Computed properties of Nb4VW3Al4 (P2/m)

Nb4VW3Al4 was built from NbVAl (Imma) by replacing 75% of the V by W in an ordered pattern.

Method
r2SCAN: meta-GGA DFT (our DFT code), gave the structure
PBEsol: plane-wave DFT (our DFT code), relaxed for itself
MACE-MPA-0: machine-learned potential, relaxed for itself
N12: plane-wave DFT (VASP), relaxed for itself

Computing times, on virtual CPUs of a shared AMD EPYC server
Method | k-points | One run
r2SCAN (our DFT code) | 7×6×4 | 1.9 min on 1 CPU
PBEsol (our DFT code) | 7×6×4 | 90 s on 1 CPU
N12 (VASP) | 7×6×4 | not given
SCAN (VASP) | 7×6×4 | not given
MACE-MPA-0 | n/a | under 1 s on 1 CPU
One run is the wall time to compute the 12-atom cell from scratch, at fixed geometry with those k-points, plus any analysis of its bands, orbitals and charges, which differs between methods.

N12 is a nonseparable gradient functional of the Minnesota family, fitted to molecules and solids. The density of states is a broadened average over interpolated bands, and can be 20% or more from the value at the Fermi level itself.

Structure
The crystal is monoclinic (P2/m). Its primitive cell in fractional coordinates:
a, b, c = 5.117, 5.184, 7.372 Å; α, β, γ = 90°, 90.55°, 90°
Al 0.0058 0.4999 0.0038
Al 0.4942 0.0001 0.4962
Al 0.0058 0.0001 0.0038
Al 0.4942 0.4999 0.4962
W 0.75 0.25 0.25
W 0.25 0.75 0.75
W 0.75 0.75 0.75
V 0.25 0.25 0.25
Nb 0.5024 0.75 0.1278
Nb 0.9961 0.25 0.6271
Nb 0.9976 0.75 0.3722
Nb 0.5039 0.25 0.8729

Properties
Property | r2SCAN | PBEsol | MACE-MPA-0 | N12
Formation energy (eV/atom) | −0.170 | −0.119 | −0.148 | −0.127
Volume per atom (Å³) | 16.29 | 16.02 | 16.53 | 16.09
Bulk modulus (GPa) | n/a | 195 | 174 | n/a
Density of states within 0.4 eV of E_F (states/eV per atom) | 0.65 | 0.72 | n/a | 0.73
Shear modulus (GPa) | n/a | 88 | 80 | n/a
Debye temperature from elasticity (K) | n/a | 406 | 388 | n/a

It has no band gap in r2SCAN, and the states at the Fermi level are mainly Nb d and W d.

Stability
At 0 K, r2SCAN finds no imaginary vibration at the zone centre. Its r2SCAN energy of mixing from NbVAl and NbWAl in the Imma structure is −9 meV/atom.